Relaxed structures: MnSe

Biaxial strain was applied to MnSe in the (0001) plane. Positive strain is tensile. The atoms and the rest of the lattice relaxed, so that the only stress is the imposed one.

MnSe (R-3m), -1.5% biaxial strain in the (0001) plane, spin-polarized, relaxed in PBEsol (Quantum ESPRESSO):
{"group": "R-3m", "cell": {"a": 3.698, "c": 9.275}, "sites": [["Mn", "3a", 0, 0, 0], ["Se", "3b", 0, 0, 0.5]]}

MnSe (R-3m), -0.75% biaxial strain in the (0001) plane, spin-polarized, relaxed in PBEsol (Quantum ESPRESSO):
{"group": "R-3m", "cell": {"a": 3.726, "c": 9.21}, "sites": [["Mn", "3a", 0, 0, 0], ["Se", "3b", 0, 0, 0.5]]}

MnSe (R-3m), +0.75% biaxial strain in the (0001) plane, spin-polarized, relaxed in PBEsol (Quantum ESPRESSO):
{"group": "R-3m", "cell": {"a": 3.782, "c": 9.08}, "sites": [["Mn", "3a", 0, 0, 0], ["Se", "3b", 0, 0, 0.5]]}

MnSe (R-3m), +1.5% biaxial strain in the (0001) plane, spin-polarized, relaxed in PBEsol (Quantum ESPRESSO):
{"group": "R-3m", "cell": {"a": 3.81, "c": 9.022}, "sites": [["Mn", "3a", 0, 0, 0], ["Se", "3b", 0, 0, 0.5]]}

MnSe (R-3m), +1.5% biaxial strain in the (0001) plane, other dimensions held, spin-polarized, relaxed in PBEsol (Quantum ESPRESSO):
{"group": "R-3m", "cell": {"a": 3.81, "c": 9.144}, "sites": [["Mn", "3a", 0, 0, 0], ["Se", "3b", 0, 0, 0.5]]}
